Sr3AlNbO7 (I4mm)

The starting structure is that of Sr3V2O7 (I4/mmm), with V replaced by equal parts of Al and Nb in one ordered arrangement.

How was it computed?
PBEsol: plane-wave DFT (GPAW), gave the structure
MACE-MPA-0: machine-learned potential, relaxed for itself
rSCAN: meta-GGA DFT (VASP), at the PBEsol geometry

Computing times, on virtual CPUs of a shared server
Method | k-points | One run
PBEsol (GPAW) | 8×8×8 | 9 min on 8 CPUs
rSCAN (VASP) | 8×8×8 | not given
MACE-MPA-0 | n/a | under 1 s on 1 CPU
One run is the wall time to compute the 12-atom cell from scratch, at fixed geometry with those k-points, plus any analysis of its bands, orbitals and charges, which differs between methods.

A machine-learned potential finds that this structure, once disturbed, distorts and gains at least 12 meV per atom.

Where are the atoms?
The crystal is tetragonal, I4mm (No. 107), with a = 3.895 Å, c = 20.566 Å. Its sites are O 4b (0, 1/2, 0.4054), 4b (0, 1/2, 0.0990), 2a (0, 0, 0.8060), 2a (0, 0, 0.0024), 2a (0, 0, 0.1937); Al 2a (0, 0, 0.8978); Sr 2a (0, 0, 0.6930), 2a (0, 0, 0.3202), 2a (0, 0, 0.4832); Nb 2a (0, 0, 0.0947). Nb has 6 O at 1.90 to 2.04 Å; Al has 6 O at 1.89 to 2.15 Å.

What is known of its stability?
At 0 K, MACE-MPA-0 finds no imaginary vibration at the zone centre.

What does the calculation predict?
Property | Method and value
Band gap (eV) | PBEsol gives 0.15, rSCAN gives 0.44
Formation energy (eV/atom) | PBEsol gives −2.996, MACE-MPA-0 gives −3.024
Volume per atom (Å³) | PBEsol gives 13.00, MACE-MPA-0 gives 13.78
Bulk modulus (GPa) | MACE-MPA-0 gives 108
Harmonic-mean electron mass (m_e) | rSCAN gives 0.422
Harmonic-mean hole mass (m_e) | rSCAN gives 1.34

Local-orbital vdW-DF-C09 in the program SIESTA has no result, as its relaxation didn't settle in 14 steps.